Relaxed structures: GaAlO3

In GaAlO3, every Al atom was replaced by Sc, In or Lu. Each began in the structure of GaAlO3, and the atoms and the lattice relaxed within its symmetry.

GaAlO3 (R3c), relaxed in AM05 (SIESTA):
{"group": "R3c", "cell": {"a": 4.915, "c": 13.187}, "sites": [["Al", "6a", 0, 0, 0.3505], ["Ga", "6a", 0, 0, 0.1393], ["O", "18b", 0.0408, 0.3533, 0.9201]]}

GaScO3 (R3c), relaxed in PBEsol (VASP):
{"group": "R3c", "cell": {"a": 5.172, "c": 13.754}, "sites": [["Ga", "6a", 0, 0, 0.355], ["O", "18b", 0.0458, 0.3552, 0.4179], ["Sc", "6a", 0, 0, 0.1413]]}

GaScO3 (R3c), relaxed in AM05 (SIESTA):
{"group": "R3c", "cell": {"a": 5.197, "c": 13.757}, "sites": [["Ga", "6a", 0, 0, 0.1439], ["O", "18b", 0.021, 0.3094, 0.249], ["Sc", "6a", 0, 0, 0.359]]}

GaLuO3 (R3c), relaxed in PBEsol (VASP):
{"group": "R3c", "cell": {"a": 5.341, "c": 13.606}, "sites": [["Ga", "6a", 0, 0, 0.3545], ["Lu", "6a", 0, 0, 0.1314], ["O", "18b", 0.068, 0.35, 0.4213]]}

GaLuO3 (R3c), relaxed in AM05 (SIESTA):
{"group": "R3c", "cell": {"a": 5.361, "c": 13.636}, "sites": [["Ga", "6a", 0, 0, 0.3553], ["Lu", "6a", 0, 0, 0.1312], ["O", "18b", 0.067, 0.3516, 0.4211]]}

GaScO3 (R3c), held on the lattice of GaAlO3, relaxed in PBEsol (VASP):
{"group": "R3c", "cell": {"a": 4.89, "c": 13.202}, "sites": [["Ga", "6a", 0, 0, 0.3526], ["O", "18b", 0.0517, 0.3534, 0.42], ["Sc", "6a", 0, 0, 0.1374]]}

GaScO3 (R3c), held on the lattice of GaAlO3, relaxed in AM05 (SIESTA):
{"group": "R3c", "cell": {"a": 4.915, "c": 13.187}, "sites": [["Ga", "6a", 0, 0, 0.1462], ["O", "18b", 0.0222, 0.384, 0.9136], ["Sc", "6a", 0, 0, 0.3629]]}
